Relaxed structures: Sc2In3Ga3N8

One point defect at a time was put into Sc2In3Ga3N8: N vacancy (site 8 of 8); Sc vacancy (site 2 of 2); Ga vacancy (site 1 of 3). The perfect cell has 32 atoms. Its lattice was held, and the atoms relaxed.

A neutral N vacancy (site 8 of 8) in Sc2In3Ga3N8 (Cm), 32-atom cell, relaxed in r2SCAN:
31
Lattice="-6.1614 -1.6984 0.0388 0 -6.7935 0 0.59 1.6984 10.4022" pbc="T T T"
N -2.815 -6.816 0.684
N -2.793 -3.369 0.713
N -6.011 -3.394 1.13
N -5.988 -6.796 1.218
In -0.944 -3.39 1.809
In -0.959 -0.006 1.793
Sc -4.208 -3.389 2.216
Sc -4.173 -6.801 2.256
N -4.093 -5.084 3.447
N -4.105 -1.711 3.46
N -1.47 -3.396 3.929
N -1.492 -0.003 3.913
Ga -2.409 -5.091 4.438
Ga -2.414 -1.706 4.442
In -5.668 -5.093 4.907
In -5.692 -1.703 4.909
N -5.486 -6.799 6.193
N -5.5 -3.394 6.197
N -2.66 -5.098 6.406
N -2.665 -1.702 6.401
Ga -3.663 -3.396 6.949
Ga -3.645 -0.004 6.937
Ga -0.868 -5.032 7.362
Ga -0.88 -1.765 7.369
N -0.769 -3.404 8.408
N -3.957 -3.353 8.849
N -3.888 -0.03 8.851
In -5.258 -1.679 9.3
In -5.013 -5.102 9.48
Sc -2.208 -3.379 9.923
Sc -2.127 -0.016 9.904

A neutral N vacancy (site 8 of 8) in Sc2In3Ga3N8 (Cm), 32-atom cell, relaxed in PBEsol:
31
Lattice="-6.1478 -1.6942 0.0346 0 -6.7768 0 0.5955 1.6942 10.3844" pbc="T T T"
N -2.816 -6.8 0.68
N -2.795 -3.359 0.708
N -5.998 -3.385 1.123
N -5.974 -6.779 1.213
In -0.947 -3.381 1.804
In -0.961 -0.006 1.788
Sc -4.167 -6.785 2.246
Sc -4.204 -3.381 2.207
N -4.081 -5.071 3.429
N -4.092 -1.707 3.442
N -1.461 -3.388 3.919
N -1.482 -0.003 3.904
Ga -2.4 -5.079 4.426
Ga -2.404 -1.701 4.43
In -5.651 -5.081 4.889
In -5.673 -1.699 4.89
N -5.466 -6.783 6.177
N -5.478 -3.385 6.18
N -2.647 -5.086 6.395
N -2.65 -1.698 6.39
Ga -3.645 -3.388 6.935
Ga -3.629 -0.004 6.925
Ga -0.86 -5.024 7.349
Ga -0.87 -1.758 7.353
N -0.766 -3.395 8.402
N -3.94 -3.344 8.837
N -3.872 -0.032 8.841
In -5.243 -1.676 9.285
In -4.998 -5.09 9.464
Sc -2.201 -3.371 9.911
Sc -2.117 -0.015 9.894

A neutral Sc vacancy (site 2 of 2) in Sc2In3Ga3N8 (Cm), 32-atom cell, spin-polarized, relaxed in r2SCAN (doubtful: the cell, or its vacuum, may be too small for this result):
31
Lattice="-6.1614 -1.6984 0.0388 0 -6.7935 0 0.59 1.6984 10.4022" pbc="T T T"
N -2.723 -6.808 0.631
N -2.95 -3.454 0.604
N 0.012 -5.061 1.074
N -0.132 -1.815 1.057
In -1.264 -3.475 1.831
In -0.938 -0.011 1.819
Sc -4.273 -6.582 1.908
N -3.97 -0.722 3.716
N -4 -5.962 3.826
N -1.599 -3.393 3.967
N -1.238 0.032 3.952
Ga -2.329 -5.204 4.525
Ga -2.31 -1.543 4.471
In -5.724 -5.17 4.924
In -5.506 -1.626 4.943
N -5.411 -3.412 6.064
N -5.509 -6.784 6.277
N -2.646 -5.12 6.442
N -2.66 -1.673 6.39
Ga -3.602 -3.412 6.902
Ga -3.665 0.013 6.97
Ga -0.85 -1.68 7.279
Ga -0.887 -5.127 7.374
N -0.798 -3.366 8.274
N -0.772 -0.044 8.348
N -3.943 -3.426 8.788
N -3.963 -0.002 8.865
In -5.111 -5.094 9.378
In -5.024 -1.734 9.457
Sc -2.168 -3.401 9.85
Sc -2.194 -0.055 9.917

A neutral Sc vacancy (site 2 of 2) in Sc2In3Ga3N8 (Cm), 32-atom cell, spin-polarized, relaxed in PBEsol (doubtful: the cell, or its vacuum, may be too small for this result):
31
Lattice="-6.1478 -1.6942 0.0346 0 -6.7768 0 0.5955 1.6942 10.3844" pbc="T T T"
N -2.74 -6.786 0.627
N -2.963 -3.451 0.608
N -0.147 -1.83 1.045
N -0.002 -5.061 1.068
In -1.259 -3.468 1.824
In -0.94 -0.035 1.804
Sc -4.281 -6.55 1.898
N -3.958 -0.692 3.706
N -3.988 -5.954 3.817
N -1.229 0.034 3.934
N -1.593 -3.382 3.955
Ga -2.318 -5.186 4.51
Ga -2.3 -1.537 4.456
In -5.709 -5.153 4.909
In -5.49 -1.617 4.923
N -5.392 -3.4 6.046
N -5.488 -6.764 6.264
N -2.632 -5.107 6.429
N -2.644 -1.669 6.378
Ga -3.586 -3.401 6.886
Ga -3.645 0.011 6.958
Ga -0.838 -1.674 7.265
Ga -0.878 -5.114 7.365
N -0.787 -3.356 8.266
N -0.766 -0.044 8.338
N -3.921 -3.417 8.774
N -3.934 -0.007 8.856
In -5.087 -5.085 9.362
In -5.006 -1.732 9.452
Sc -2.154 -3.398 9.833
Sc -2.169 -0.051 9.912

A neutral Ga vacancy (site 1 of 3) in Sc2In3Ga3N8 (Cm), 32-atom cell, spin-polarized, relaxed in r2SCAN (doubtful: the cell, or its vacuum, may be too small for this result):
31
Lattice="-6.1614 -1.6984 0.0388 0 -6.7935 0 0.59 1.6984 10.4022" pbc="T T T"
N -2.825 -6.83 0.716
N -2.689 -3.377 0.739
N -5.901 -3.345 1.036
N -6.051 -6.841 1.201
In -0.781 -3.326 1.749
In -0.951 -0.074 1.691
Sc -4.234 -6.843 2.24
Sc -4.173 -3.387 2.183
N -4.325 -5.108 3.188
N -4.155 -1.733 3.541
N -1.084 -2.364 3.712
N -1.12 -0.949 3.694
Ga -2.675 -1.772 4.671
In -5.271 -5.029 4.989
In -5.726 -1.717 5.016
N -5.578 -6.766 6.16
N -5.488 -3.386 6.282
N -2.809 -5.081 6.491
N -2.746 -1.701 6.528
Ga -3.689 -6.731 6.989
Ga -3.67 -3.449 7.068
Ga -1.033 -5.067 7.271
Ga -0.92 -1.719 7.366
N -0.864 0.011 8.307
N -0.848 -3.403 8.373
N -3.987 0 8.868
N -3.967 -3.4 8.955
In -5.132 -1.691 9.339
In -5.114 -5.108 9.45
Sc -2.217 -0.019 9.906
Sc -2.195 -3.394 9.982

A neutral Ga vacancy (site 1 of 3) in Sc2In3Ga3N8 (Cm), 32-atom cell, spin-polarized, relaxed in PBEsol (doubtful: the cell, or its vacuum, may be too small for this result):
31
Lattice="-6.1478 -1.6942 0.0346 0 -6.7768 0 0.5955 1.6942 10.3844" pbc="T T T"
N -2.832 -6.812 0.713
N -2.698 -3.371 0.735
N -5.891 -3.339 1.031
N -6.042 -6.828 1.199
In -0.791 -3.322 1.742
In -0.96 -0.079 1.686
Sc -4.232 -6.831 2.232
Sc -4.173 -3.381 2.175
N -4.32 -5.099 3.182
N -4.136 -1.731 3.522
N -1.047 -2.376 3.712
N -1.09 -0.965 3.684
Ga -2.66 -1.77 4.657
In -5.314 -5.008 4.959
In -5.706 -1.707 5.002
N -5.557 -6.742 6.145
N -5.467 -3.373 6.269
N -2.78 -5.064 6.469
N -2.73 -1.693 6.514
Ga -3.674 -6.703 6.964
Ga -3.652 -3.443 7.046
Ga -1.019 -5.052 7.269
Ga -0.911 -1.709 7.36
N -0.856 0.015 8.304
N -0.839 -3.391 8.368
N -3.966 0.003 8.849
N -3.946 -3.392 8.939
In -5.11 -1.686 9.32
In -5.095 -5.094 9.436
Sc -2.209 -0.018 9.893
Sc -2.185 -3.386 9.967
